Relaxed structures from a DFT study of Zn on Ga's site in GaP (F-43m)

They can include metastable forms, forms that only their symmetry keeps from distorting, and reference structures, such as a clean host or a free molecule. Many lattices were held, and may come from another functional.

A supercell with the defect (31 Ga, 32 P and 1 Zn atoms, charge -1), relaxed in r2SCAN:
64
Lattice="0 10.9335 0 -10.9335 0 0 0 0 10.9335" pbc="T T T"
Ga -5.467 -0.001 0.001
Ga -8.214 2.72 0.025
Ga -5.467 5.466 0.001
Ga -0.001 5.466 0.001
Ga -2.721 8.212 0.025
Zn -0.001 10.932 0
P -9.576 1.358 1.356
P -4.092 1.366 1.365
P -6.83 4.103 1.365
P -1.365 4.094 1.365
P -9.567 6.841 1.365
P -4.102 6.831 1.365
P -6.84 9.569 1.365
P -1.357 9.577 1.357
Ga -8.214 0.024 2.721
Ga -10.91 2.719 2.721
Ga -5.466 2.729 2.73
Ga -8.205 5.468 2.73
Ga -2.73 5.464 2.73
Ga -5.469 8.203 2.73
Ga -0.025 8.213 2.721
Ga -2.721 10.909 2.721
P -6.83 1.366 4.102
P -1.365 1.366 4.093
P -9.567 4.103 4.102
P -4.098 4.1 4.098
P -6.834 6.835 4.098
P -1.365 6.831 4.102
P -9.567 9.569 4.092
P -4.102 9.569 4.102
Ga -5.467 -0.001 5.467
Ga -0.001 -0.001 5.467
Ga -8.205 2.729 5.469
Ga -2.73 2.729 5.466
Ga -5.467 5.466 5.467
Ga -0.001 5.466 5.467
Ga -8.205 8.203 5.466
Ga -2.73 8.203 5.469
P -9.567 1.366 6.84
P -4.102 1.366 6.83
P -6.834 4.1 6.834
P -1.365 4.103 6.83
P -9.567 6.831 6.83
P -4.098 6.835 6.834
P -6.83 9.569 6.83
P -1.365 9.569 6.84
Ga -2.721 0.024 8.214
Ga -5.469 2.729 8.205
Ga -0.025 2.72 8.214
Ga -8.205 5.464 8.205
Ga -2.73 5.468 8.205
Ga -10.91 8.212 8.214
Ga -5.466 8.203 8.205
Ga -8.214 10.909 8.214
P -6.84 1.366 9.567
P -1.357 1.358 9.576
P -9.567 4.094 9.567
P -4.102 4.103 9.567
P -6.83 6.831 9.567
P -1.365 6.841 9.567
P -9.575 9.576 9.575
P -4.092 9.569 9.567
Ga -2.721 2.72 10.91
Ga -8.214 8.212 10.91

A supercell with the defect (107 Ga, 108 P and 1 Zn atoms, charge -1), relaxed in r2SCAN:
216
Lattice="0 16.4002 0 -16.4002 0 0 0 0 16.4002" pbc="T T T"
Ga -10.944 0 0
Ga -5.456 0 0
Zn 0 0 -0.001
Ga -13.682 2.719 0.026
Ga -8.2 2.731 0
Ga -10.933 5.467 0.003
Ga 0 5.456 0
Ga -13.669 8.2 0
Ga -8.2 8.2 0
Ga -2.731 8.2 0
Ga -5.467 10.933 0.002
Ga 0 10.944 0
Ga -8.2 13.669 0
Ga -2.719 13.682 0.025
P -15.043 1.357 1.358
P -9.569 1.366 1.366
P -4.09 1.366 1.365
P -12.296 4.104 1.365
P -6.832 4.099 1.367
P -1.365 4.09 1.365
P -15.034 6.831 1.366
P -9.565 6.835 1.367
P -4.099 6.832 1.367
P -12.301 9.568 1.367
P -6.835 9.565 1.367
P -1.366 9.569 1.366
P -15.035 12.31 1.365
P -9.568 12.301 1.367
P -4.104 12.297 1.365
P -12.31 15.035 1.365
P -6.831 15.034 1.366
P -1.357 15.043 1.357
Ga -13.681 0.026 2.719
Ga -8.2 0 2.731
Ga -16.374 2.72 2.719
Ga -10.937 2.734 2.734
Ga -5.459 2.727 2.726
Ga -13.666 5.463 2.734
Ga -8.199 5.465 2.733
Ga -2.726 5.459 2.726
Ga -10.935 8.201 2.733
Ga -5.465 8.199 2.732
Ga 0 8.2 2.731
Ga -13.674 10.942 2.726
Ga -8.201 10.935 2.732
Ga -2.733 10.937 2.733
Ga -10.941 13.674 2.726
Ga -5.463 13.667 2.734
Ga -0.025 13.682 2.719
Ga -2.719 16.375 2.719
P -12.296 1.365 4.105
P -6.832 1.367 4.099
P -1.365 1.366 4.09
P -15.035 4.104 4.105
P -9.566 4.1 4.101
P -4.098 4.098 4.098
P -12.3 6.834 4.101
P -6.833 6.833 4.1
P -1.367 6.832 4.099
P -15.033 9.568 4.099
P -9.567 9.568 4.1
P -4.1 9.566 4.1
P -12.302 12.302 4.098
P -6.834 12.3 4.1
P -1.365 12.297 4.104
P -15.035 15.035 4.09
P -9.568 15.033 4.099
P -4.104 15.036 4.104
Ga -10.933 0.002 5.467
Ga 0 0 5.456
Ga -13.666 2.734 5.464
Ga -8.199 2.732 5.465
Ga -2.726 2.727 5.459
Ga -16.398 5.467 5.467
Ga -10.934 5.466 5.466
Ga -5.464 5.464 5.464
Ga -13.668 8.201 5.465
Ga -8.2 8.2 5.466
Ga -2.732 8.199 5.465
Ga -10.936 10.936 5.464
Ga -5.466 10.934 5.466
Ga -0.002 10.933 5.467
Ga -13.674 13.674 5.459
Ga -8.201 13.668 5.465
Ga -2.733 13.667 5.463
Ga -5.467 16.398 5.467
P -15.034 1.366 6.832
P -9.565 1.367 6.835
P -4.099 1.367 6.832
P -12.3 4.1 6.835
P -6.833 4.1 6.833
P -1.367 4.099 6.832
P -15.033 6.835 6.835
P -9.567 6.834 6.834
P -4.1 6.833 6.833
P -12.3 9.567 6.833
P -6.833 9.567 6.833
P -1.367 9.565 6.835
P -15.033 12.301 6.832
P -9.567 12.3 6.833
P -4.1 12.3 6.834
P -12.301 15.033 6.832
P -6.835 15.033 6.835
P -1.366 15.034 6.831
Ga -13.669 0 8.2
Ga -8.2 0 8.2
Ga -2.731 0 8.2
Ga -10.935 2.732 8.202
Ga -5.465 2.732 8.199
Ga 0 2.731 8.2
Ga -13.668 5.465 8.202
Ga -8.2 5.466 8.2
Ga -2.733 5.465 8.199
Ga -10.935 8.2 8.2
Ga -5.466 8.2 8.2
Ga 0 8.2 8.2
Ga -13.668 10.935 8.199
Ga -8.2 10.934 8.2
Ga -2.732 10.935 8.201
Ga -10.935 13.668 8.199
Ga -5.465 13.668 8.201
Ga 0 13.669 8.2
P -12.301 1.367 9.568
P -6.835 1.367 9.565
P -1.366 1.366 9.569
P -15.034 4.099 9.568
P -9.568 4.1 9.568
P -4.101 4.101 9.566
P -12.3 6.833 9.568
P -6.834 6.834 9.567
P -1.367 6.835 9.565
P -15.033 9.565 9.565
P -9.567 9.567 9.567
P -4.1 9.568 9.567
P -12.3 12.3 9.566
P -6.833 12.3 9.567
P -1.367 12.301 9.568
P -15.034 15.034 9.569
P -9.565 15.033 9.565
P -4.099 15.033 9.568
Ga -5.467 0.002 10.933
Ga 0 0 10.944
Ga -13.674 2.726 10.942
Ga -8.202 2.732 10.935
Ga -2.734 2.734 10.937
Ga -10.937 5.464 10.937
Ga -5.467 5.466 10.934
Ga -0.003 5.467 10.933
Ga -13.668 8.199 10.935
Ga -8.2 8.2 10.935
Ga -2.733 8.201 10.935
Ga -16.398 10.933 10.933
Ga -10.934 10.934 10.934
Ga -5.464 10.936 10.936
Ga -13.666 13.666 10.937
Ga -8.199 13.668 10.935
Ga -2.727 13.674 10.941
Ga -10.933 16.397 10.933
P -15.036 1.365 12.31
P -9.568 1.367 12.301
P -4.105 1.365 12.296
P -12.302 4.098 12.302
P -6.835 4.1 12.3
P -1.365 4.104 12.296
P -15.034 6.832 12.301
P -9.568 6.833 12.3
P -4.101 6.834 12.3
P -12.3 9.565 12.3
P -6.833 9.567 12.3
P -1.367 9.568 12.301
P -15.035 12.295 12.296
P -9.566 12.3 12.3
P -4.098 12.302 12.302
P -12.296 15.035 12.296
P -6.832 15.033 12.301
P -1.365 15.035 12.31
Ga -8.2 0 13.669
Ga -2.719 0.026 13.681
Ga -10.942 2.726 13.674
Ga -5.464 2.734 13.666
Ga -0.026 2.719 13.682
Ga -13.674 5.458 13.674
Ga -8.202 5.465 13.668
Ga -2.734 5.463 13.666
Ga -10.935 8.199 13.668
Ga -5.465 8.201 13.668
Ga 0 8.2 13.669
Ga -13.666 10.936 13.666
Ga -8.199 10.935 13.668
Ga -2.726 10.942 13.674
Ga -16.374 13.681 13.68
Ga -10.937 13.666 13.666
Ga -5.459 13.674 13.674
Ga -13.681 16.374 13.681
P -12.31 1.365 15.036
P -6.832 1.366 15.034
P -1.358 1.357 15.043
P -15.036 4.09 15.036
P -9.568 4.099 15.034
P -4.105 4.104 15.035
P -12.301 6.832 15.034
P -6.835 6.835 15.033
P -1.366 6.831 15.034
P -15.034 9.568 15.034
P -9.565 9.565 15.033
P -4.099 9.568 15.033
P -12.296 12.295 15.035
P -6.832 12.301 15.033
P -1.365 12.31 15.035
P -15.043 15.042 15.043
P -9.569 15.034 15.034
P -4.09 15.035 15.035
Ga -2.719 2.72 16.374
Ga -5.467 5.467 16.398
Ga -10.933 10.933 16.398
Ga -13.681 13.681 16.374

A supercell with the defect (31 Ga, 32 P and 1 Zn atoms, charge -1), relaxed in HSE06 with r2SCAN's correction to the forces for the k-mesh:
64
Lattice="0 10.9251 0 -10.9251 0 0 0 0 10.9251" pbc="T T T"
Ga -5.463 0 0.001
Ga -8.205 2.72 0.024
Ga -5.463 5.462 0
Ga 0 5.462 0.001
Ga -2.722 8.204 0.025
Zn -0.001 10.923 0
P -9.561 1.364 1.362
P -4.09 1.365 1.364
P -6.824 4.101 1.365
P -1.364 4.091 1.364
P -9.56 6.835 1.364
P -4.101 6.824 1.365
P -6.835 9.561 1.364
P -1.364 9.561 1.364
Ga -8.205 0.024 2.721
Ga -10.901 2.72 2.721
Ga -5.461 2.727 2.728
Ga -8.198 5.464 2.728
Ga -2.728 5.46 2.728
Ga -5.465 8.197 2.728
Ga -0.025 8.204 2.722
Ga -2.722 10.901 2.722
P -6.824 1.365 4.1
P -1.364 1.365 4.09
P -9.56 4.101 4.1
P -4.095 4.096 4.095
P -6.829 6.83 4.096
P -1.365 6.824 4.101
P -9.56 9.561 4.09
P -4.101 9.56 4.101
Ga -5.463 0 5.463
Ga -0.001 0 5.463
Ga -8.198 2.727 5.465
Ga -2.728 2.727 5.461
Ga -5.463 5.462 5.463
Ga 0 5.462 5.463
Ga -8.198 8.197 5.461
Ga -2.728 8.197 5.465
P -9.56 1.365 6.834
P -4.1 1.365 6.824
P -6.829 4.096 6.829
P -1.365 4.101 6.824
P -9.56 6.825 6.824
P -4.095 6.83 6.829
P -6.824 9.561 6.824
P -1.364 9.561 6.835
Ga -2.721 0.024 8.205
Ga -5.464 2.727 8.198
Ga -0.024 2.721 8.205
Ga -8.198 5.461 8.198
Ga -2.728 5.464 8.198
Ga -10.902 8.204 8.205
Ga -5.461 8.197 8.198
Ga -8.204 10.901 8.205
P -6.834 1.365 9.56
P -1.363 1.364 9.561
P -9.56 4.091 9.56
P -4.1 4.101 9.56
P -6.824 6.825 9.56
P -1.364 6.835 9.56
P -9.56 9.562 9.56
P -4.09 9.561 9.56
Ga -2.721 2.72 10.901
Ga -8.205 8.204 10.902

A supercell with the defect (31 Ga, 32 P and 1 Zn atoms, charge -1), relaxed in PBEsol with r2SCAN's correction to the forces for the k-mesh:
64
Lattice="0 10.9486 0 -10.9486 0 0 0 0 10.9486" pbc="T T T"
Ga -5.475 -0.001 0.001
Ga -8.227 2.722 0.026
Ga -5.475 5.474 0.001
Ga -0.001 5.474 0.001
Ga -2.723 8.226 0.026
P -1.349 9.6 1.349
P -9.597 1.351 1.351
P -4.097 1.368 1.367
P -6.84 4.108 1.367
P -1.366 4.098 1.367
P -4.106 6.842 1.366
P -9.581 6.852 1.367
P -6.85 9.582 1.367
Ga -8.227 0.024 2.723
Ga -10.924 2.722 2.723
Ga -5.473 2.732 2.734
Ga -8.216 5.475 2.734
Ga -2.734 5.472 2.734
Ga -5.477 8.215 2.734
Ga -0.026 8.226 2.723
Ga -2.723 10.923 2.723
P -6.84 1.368 4.107
P -1.367 1.368 4.097
P -9.581 4.108 4.107
P -4.104 4.105 4.104
P -6.843 6.845 4.104
P -1.366 6.842 4.106
P -9.581 9.582 4.097
P -4.106 9.582 4.106
Ga -5.475 -0.001 5.475
Ga -0.001 -0.001 5.475
Ga -8.217 2.732 5.477
Ga -2.734 2.732 5.473
Ga -5.475 5.474 5.475
Ga -0.001 5.474 5.475
Ga -8.217 8.215 5.473
Ga -2.734 8.215 5.477
P -4.107 1.368 6.84
P -6.844 4.105 6.844
P -1.367 4.108 6.84
P -9.581 6.841 6.84
P -4.104 6.845 6.843
P -6.84 9.582 6.84
P -9.581 1.368 6.851
P -1.367 9.582 6.85
Ga -2.724 0.024 8.227
Ga -5.477 2.732 8.217
Ga -0.026 2.722 8.227
Ga -8.217 5.472 8.217
Ga -2.734 5.475 8.216
Ga -10.925 8.225 8.226
Ga -5.473 8.215 8.216
Ga -8.227 10.923 8.227
P -6.851 1.368 9.581
P -1.351 1.352 9.597
P -9.581 4.098 9.581
P -4.107 4.108 9.581
P -6.84 6.842 9.581
P -1.367 6.852 9.581
P -9.597 9.597 9.597
P -4.097 9.582 9.581
Zn 0.001 0.001 10.947
Ga -2.723 2.722 10.925
Ga -8.227 8.225 10.925
